Relaxed structures: SnSi7C8

A uniaxial stress strained SnSi7C8 along [0001]. Positive strain is tensile. Indices refer to the conventional cell of the ordered crystal (P3m1). The atoms and the rest of the lattice relaxed, so that the only stress is the imposed one.

SnSi7C8 (P3m1), relaxed in PBEsol (our DFT code):
{"group": "P3m1", "cell": {"a": 3.136, "c": 20.636}, "sites": [["C", "1a", 0, 0, 0.0021], ["C", "1a", 0, 0, 0.2453], ["C", "1a", 0, 0, 0.4875], ["C", "1a", 0, 0, 0.7588], ["C", "1b", "1/3", "2/3", 0.1234], ["C", "1b", "1/3", "2/3", 0.6394], ["C", "1c", "2/3", "1/3", 0.3666], ["C", "1c", "2/3", "1/3", 0.8801], ["Si", "1a", 0, 0, 0.0936], ["Si", "1a", 0, 0, 0.3368], ["Si", "1a", 0, 0, 0.8503], ["Si", "1b", "1/3", "2/3", 0.2152], ["Si", "1b", "1/3", "2/3", 0.7289], ["Si", "1c", "2/3", "1/3", 0.4585], ["Si", "1c", "2/3", "1/3", 0.9719], ["Sn", "1a", 0, 0, 0.5936]]}

SnSi7C8 (P3m1), relaxed in r2SCAN+D3(BJ) (our DFT code):
{"group": "P3m1", "cell": {"a": 3.127, "c": 20.583}, "sites": [["C", "1a", 0, 0, 0.0021], ["C", "1a", 0, 0, 0.2453], ["C", "1a", 0, 0, 0.4874], ["C", "1a", 0, 0, 0.7589], ["C", "1b", "1/3", "2/3", 0.1234], ["C", "1b", "1/3", "2/3", 0.6395], ["C", "1c", "2/3", "1/3", 0.3666], ["C", "1c", "2/3", "1/3", 0.8802], ["Si", "1a", 0, 0, 0.0935], ["Si", "1a", 0, 0, 0.3367], ["Si", "1a", 0, 0, 0.8503], ["Si", "1b", "1/3", "2/3", 0.2151], ["Si", "1b", "1/3", "2/3", 0.7289], ["Si", "1c", "2/3", "1/3", 0.4584], ["Si", "1c", "2/3", "1/3", 0.9719], ["Sn", "1a", 0, 0, 0.5938]]}

SnSi7C8 (P3m1), relaxed in PBE+D3 (CP2K):
{"group": "P3m1", "cell": {"a": 3.143, "c": 20.674}, "sites": [["C", "1a", 0, 0, 0.0021], ["C", "1a", 0, 0, 0.2452], ["C", "1a", 0, 0, 0.4872], ["C", "1a", 0, 0, 0.759], ["C", "1b", "1/3", "2/3", 0.1233], ["C", "1b", "1/3", "2/3", 0.6396], ["C", "1c", "2/3", "1/3", 0.3664], ["C", "1c", "2/3", "1/3", 0.8802], ["Si", "1a", 0, 0, 0.0935], ["Si", "1a", 0, 0, 0.3366], ["Si", "1a", 0, 0, 0.8503], ["Si", "1b", "1/3", "2/3", 0.215], ["Si", "1b", "1/3", "2/3", 0.729], ["Si", "1c", "2/3", "1/3", 0.4582], ["Si", "1c", "2/3", "1/3", 0.9719], ["Sn", "1a", 0, 0, 0.5944]]}

SnSi7C8 (P3m1), -1% uniaxial strain along [0001], relaxed in PBEsol (our DFT code):
{"group": "P3m1", "cell": {"a": 3.14, "c": 20.43}, "sites": [["C", "1a", 0, 0, 0.002], ["C", "1a", 0, 0, 0.2452], ["C", "1a", 0, 0, 0.4874], ["C", "1a", 0, 0, 0.7587], ["C", "1b", "1/3", "2/3", 0.1232], ["C", "1b", "1/3", "2/3", 0.6391], ["C", "1c", "2/3", "1/3", 0.3665], ["C", "1c", "2/3", "1/3", 0.8799], ["Si", "1a", 0, 0, 0.0938], ["Si", "1a", 0, 0, 0.337], ["Si", "1a", 0, 0, 0.8505], ["Si", "1b", "1/3", "2/3", 0.2153], ["Si", "1b", "1/3", "2/3", 0.729], ["Si", "1c", "2/3", "1/3", 0.4587], ["Si", "1c", "2/3", "1/3", 0.972], ["Sn", "1a", 0, 0, 0.5937]]}

SnSi7C8 (P3m1), -1% uniaxial strain along [0001], relaxed in PBE+D3 (CP2K):
{"group": "P3m1", "cell": {"a": 3.146, "c": 20.467}, "sites": [["C", "1a", 0, 0, 0.002], ["C", "1a", 0, 0, 0.2451], ["C", "1a", 0, 0, 0.4872], ["C", "1a", 0, 0, 0.7588], ["C", "1b", "1/3", "2/3", 0.1232], ["C", "1b", "1/3", "2/3", 0.6393], ["C", "1c", "2/3", "1/3", 0.3663], ["C", "1c", "2/3", "1/3", 0.88], ["Si", "1a", 0, 0, 0.0936], ["Si", "1a", 0, 0, 0.3368], ["Si", "1a", 0, 0, 0.8505], ["Si", "1b", "1/3", "2/3", 0.2152], ["Si", "1b", "1/3", "2/3", 0.7291], ["Si", "1c", "2/3", "1/3", 0.4584], ["Si", "1c", "2/3", "1/3", 0.972], ["Sn", "1a", 0, 0, 0.5944]]}

SnSi7C8 (P3m1), -2% uniaxial strain along [0001], relaxed in PBEsol (our DFT code):
{"group": "P3m1", "cell": {"a": 3.144, "c": 20.223}, "sites": [["C", "1a", 0, 0, 0.0018], ["C", "1a", 0, 0, 0.2451], ["C", "1a", 0, 0, 0.4873], ["C", "1a", 0, 0, 0.7585], ["C", "1b", "1/3", "2/3", 0.123], ["C", "1b", "1/3", "2/3", 0.6388], ["C", "1c", "2/3", "1/3", 0.3663], ["C", "1c", "2/3", "1/3", 0.8797], ["Si", "1a", 0, 0, 0.094], ["Si", "1a", 0, 0, 0.3373], ["Si", "1a", 0, 0, 0.8507], ["Si", "1b", "1/3", "2/3", 0.2155], ["Si", "1b", "1/3", "2/3", 0.7292], ["Si", "1c", "2/3", "1/3", 0.4588], ["Si", "1c", "2/3", "1/3", 0.9722], ["Sn", "1a", 0, 0, 0.5938]]}

SnSi7C8 (P3m1), -2% uniaxial strain along [0001], relaxed in PBE+D3 (CP2K):
{"group": "P3m1", "cell": {"a": 3.149, "c": 20.26}, "sites": [["C", "1a", 0, 0, 0.0018], ["C", "1a", 0, 0, 0.245], ["C", "1a", 0, 0, 0.4871], ["C", "1a", 0, 0, 0.7586], ["C", "1b", "1/3", "2/3", 0.123], ["C", "1b", "1/3", "2/3", 0.639], ["C", "1c", "2/3", "1/3", 0.3662], ["C", "1c", "2/3", "1/3", 0.8798], ["Si", "1a", 0, 0, 0.0938], ["Si", "1a", 0, 0, 0.337], ["Si", "1a", 0, 0, 0.8506], ["Si", "1b", "1/3", "2/3", 0.2154], ["Si", "1b", "1/3", "2/3", 0.7293], ["Si", "1c", "2/3", "1/3", 0.4586], ["Si", "1c", "2/3", "1/3", 0.9722], ["Sn", "1a", 0, 0, 0.5945]]}

SnSi7C8 (P3m1), -3% uniaxial strain along [0001], relaxed in PBEsol (our DFT code):
{"group": "P3m1", "cell": {"a": 3.148, "c": 20.017}, "sites": [["C", "1a", 0, 0, 0.0016], ["C", "1a", 0, 0, 0.2449], ["C", "1a", 0, 0, 0.4871], ["C", "1a", 0, 0, 0.7583], ["C", "1b", "1/3", "2/3", 0.1228], ["C", "1b", "1/3", "2/3", 0.6385], ["C", "1c", "2/3", "1/3", 0.3661], ["C", "1c", "2/3", "1/3", 0.8795], ["Si", "1a", 0, 0, 0.0942], ["Si", "1a", 0, 0, 0.3375], ["Si", "1a", 0, 0, 0.8509], ["Si", "1b", "1/3", "2/3", 0.2157], ["Si", "1b", "1/3", "2/3", 0.7294], ["Si", "1c", "2/3", "1/3", 0.459], ["Si", "1c", "2/3", "1/3", 0.9724], ["Sn", "1a", 0, 0, 0.594]]}

SnSi7C8 (P3m1), -3% uniaxial strain along [0001], relaxed in r2SCAN+D3(BJ) (our DFT code):
{"group": "P3m1", "cell": {"a": 3.138, "c": 19.964}, "sites": [["C", "1a", 0, 0, 0.0017], ["C", "1a", 0, 0, 0.2449], ["C", "1a", 0, 0, 0.4871], ["C", "1a", 0, 0, 0.7584], ["C", "1b", "1/3", "2/3", 0.1229], ["C", "1b", "1/3", "2/3", 0.6387], ["C", "1c", "2/3", "1/3", 0.3661], ["C", "1c", "2/3", "1/3", 0.8796], ["Si", "1a", 0, 0, 0.0941], ["Si", "1a", 0, 0, 0.3374], ["Si", "1a", 0, 0, 0.8508], ["Si", "1b", "1/3", "2/3", 0.2156], ["Si", "1b", "1/3", "2/3", 0.7294], ["Si", "1c", "2/3", "1/3", 0.4589], ["Si", "1c", "2/3", "1/3", 0.9723], ["Sn", "1a", 0, 0, 0.5941]]}

SnSi7C8 (P3m1), -3% uniaxial strain along [0001], relaxed in PBE+D3 (CP2K):
{"group": "P3m1", "cell": {"a": 3.153, "c": 20.053}, "sites": [["C", "1a", 0, 0, 0.0016], ["C", "1a", 0, 0, 0.2449], ["C", "1a", 0, 0, 0.487], ["C", "1a", 0, 0, 0.7584], ["C", "1b", "1/3", "2/3", 0.1228], ["C", "1b", "1/3", "2/3", 0.6387], ["C", "1c", "2/3", "1/3", 0.366], ["C", "1c", "2/3", "1/3", 0.8796], ["Si", "1a", 0, 0, 0.0941], ["Si", "1a", 0, 0, 0.3373], ["Si", "1a", 0, 0, 0.8508], ["Si", "1b", "1/3", "2/3", 0.2156], ["Si", "1b", "1/3", "2/3", 0.7294], ["Si", "1c", "2/3", "1/3", 0.4588], ["Si", "1c", "2/3", "1/3", 0.9723], ["Sn", "1a", 0, 0, 0.5946]]}

SnSi7C8 (P3m1), -3% uniaxial strain along [0001], other dimensions held, relaxed in PBEsol (our DFT code):
{"group": "P3m1", "cell": {"a": 3.136, "c": 20.017}, "sites": [["C", "1a", 0, 0, 0.0017], ["C", "1a", 0, 0, 0.2449], ["C", "1a", 0, 0, 0.4871], ["C", "1a", 0, 0, 0.7584], ["C", "1b", "1/3", "2/3", 0.1229], ["C", "1b", "1/3", "2/3", 0.6387], ["C", "1c", "2/3", "1/3", 0.3661], ["C", "1c", "2/3", "1/3", 0.8796], ["Si", "1a", 0, 0, 0.0942], ["Si", "1a", 0, 0, 0.3374], ["Si", "1a", 0, 0, 0.8509], ["Si", "1b", "1/3", "2/3", 0.2156], ["Si", "1b", "1/3", "2/3", 0.7294], ["Si", "1c", "2/3", "1/3", 0.4589], ["Si", "1c", "2/3", "1/3", 0.9724], ["Sn", "1a", 0, 0, 0.5938]]}

SnSi7C8 (P3m1), -3% uniaxial strain along [0001], other dimensions held, relaxed in PBE+D3 (CP2K):
{"group": "P3m1", "cell": {"a": 3.143, "c": 20.053}, "sites": [["C", "1a", 0, 0, 0.0017], ["C", "1a", 0, 0, 0.2449], ["C", "1a", 0, 0, 0.487], ["C", "1a", 0, 0, 0.7585], ["C", "1b", "1/3", "2/3", 0.1229], ["C", "1b", "1/3", "2/3", 0.6388], ["C", "1c", "2/3", "1/3", 0.366], ["C", "1c", "2/3", "1/3", 0.8797], ["Si", "1a", 0, 0, 0.094], ["Si", "1a", 0, 0, 0.3372], ["Si", "1a", 0, 0, 0.8508], ["Si", "1b", "1/3", "2/3", 0.2155], ["Si", "1b", "1/3", "2/3", 0.7294], ["Si", "1c", "2/3", "1/3", 0.4587], ["Si", "1c", "2/3", "1/3", 0.9723], ["Sn", "1a", 0, 0, 0.5945]]}
